Tetragonal Ba4BiSb from first principles

This crystal was modelled from Ba2Bi (I4/mmm) by making a 2 + 2 superlattice of Bi and Sb (001) planes.

We optimised the atoms and lattice with plane-wave r2SCAN in VASP, keeping the symmetry. For comparison we relaxed it with PBEsol (VASP) and the machine-learned potential PET-OMAD-S.

Computing times, on virtual CPUs of a shared Intel Xeon server
Method | k-points | One run
r2SCAN (VASP) | 6×6×2 | not given
r2SCAN (GPAW) | 6×6×2 | 27 min on 8 CPUs
PBEsol (VASP) | 6×6×2 | not given
SCAN (GPAW) | 6×6×2 | 28 min on 8 CPUs
PET-OMAD-S | n/a | under 1 s on 1 CPU
One run is the wall time to compute the 12-atom cell from scratch, at fixed geometry with those k-points, plus any analysis of its bands, orbitals and charges, which differs between methods.

The density of states is a broadened average over interpolated bands, and can be 20% or more from the value at the Fermi level itself. The k-mesh alone can make changes of about 3% in the density of states, so its trend here is hardly resolved.

The crystal is tetragonal (P4/mmm). Its primitive cell in POSCAR format:
Ba4BiSb
1.0
5.2769 0 0
0 5.2769 0
0 0 19.1386
Ba Sb Bi
8 2 2
Direct
0.5 0 0
0 0.5 0.5
0.5 0.5 0.1823
0 0 0.6778
0 0 0.3222
0.5 0.5 0.8177
0 0.5 0
0.5 0 0.5
0.5 0.5 0.3674
0.5 0.5 0.6326
0 0 0.8647
0 0 0.1353

Property | r2SCAN | PBEsol | PET-OMAD-S
Formation energy (eV/atom) | −1.040 | −0.866 | −0.826
Volume per atom (Å³) | 44.41 | 41.85 | 42.19
Bulk modulus (GPa) | n/a | n/a | 23
Density of states within 0.4 eV of E_F (states/eV per atom) | 0.54 | 0.74 | n/a
Shear modulus (GPa) | n/a | n/a | 14
Debye temperature from elasticity (K) | n/a | n/a | 147

It has no band gap in r2SCAN, and the states at the Fermi level are mainly Ba d.

At 0 K, local-orbital WC in the program SIESTA finds no imaginary vibration at the zone centre.